Relaxed structures: Sb2TeSe

In Sb2TeSe, every Sb atom was replaced by Nb or Bi. Each began in the structure of Sb2TeSe, and the atoms and the lattice relaxed within its symmetry.

Sb2TeSe (P3m1), relaxed in rVV10:
{"group": "P3m1", "cell": {"a": 4.292, "c": 23.638}, "sites": [["Sb", "1a", 0, 0, 0.1322], ["Sb", "1a", 0, 0, 0.8625], ["Sb", "1b", "1/3", "2/3", 0.4749], ["Sb", "1b", "1/3", "2/3", 0.7082], ["Sb", "1c", "2/3", "1/3", 0.2865], ["Sb", "1c", "2/3", "1/3", 0.5422], ["Se", "1a", 0, 0, 0.6446], ["Se", "1b", "1/3", "2/3", 0.2092], ["Se", "1c", "2/3", "1/3", 0.7844], ["Te", "1a", 0, 0, 0.3609], ["Te", "1b", "1/3", "2/3", 0.9366], ["Te", "1c", "2/3", "1/3", 0.0579]]}

Bi2TeSe (P3m1), relaxed in rVV10:
{"group": "P3m1", "cell": {"a": 4.41, "c": 23.943}, "sites": [["Bi", "1a", 0, 0, 0.1303], ["Bi", "1a", 0, 0, 0.8641], ["Bi", "1b", "1/3", "2/3", 0.4724], ["Bi", "1b", "1/3", "2/3", 0.7088], ["Bi", "1c", "2/3", "1/3", 0.2859], ["Bi", "1c", "2/3", "1/3", 0.5447], ["Se", "1a", 0, 0, 0.6454], ["Se", "1b", "1/3", "2/3", 0.2083], ["Se", "1c", "2/3", "1/3", 0.7854], ["Te", "1a", 0, 0, 0.3605], ["Te", "1b", "1/3", "2/3", 0.9379], ["Te", "1c", "2/3", "1/3", 0.0563]]}

Bi2TeSe (P3m1), held on the lattice of Sb2TeSe, relaxed in rVV10:
{"group": "P3m1", "cell": {"a": 4.293, "c": 23.627}, "sites": [["Bi", "1a", 0, 0, 0.1293], ["Bi", "1a", 0, 0, 0.8654], ["Bi", "1b", "1/3", "2/3", 0.4708], ["Bi", "1b", "1/3", "2/3", 0.7082], ["Bi", "1c", "2/3", "1/3", 0.2867], ["Bi", "1c", "2/3", "1/3", 0.5455], ["Se", "1a", 0, 0, 0.6424], ["Se", "1b", "1/3", "2/3", 0.2079], ["Se", "1c", "2/3", "1/3", 0.7857], ["Te", "1a", 0, 0, 0.3635], ["Te", "1b", "1/3", "2/3", 0.9415], ["Te", "1c", "2/3", "1/3", 0.0529]]}
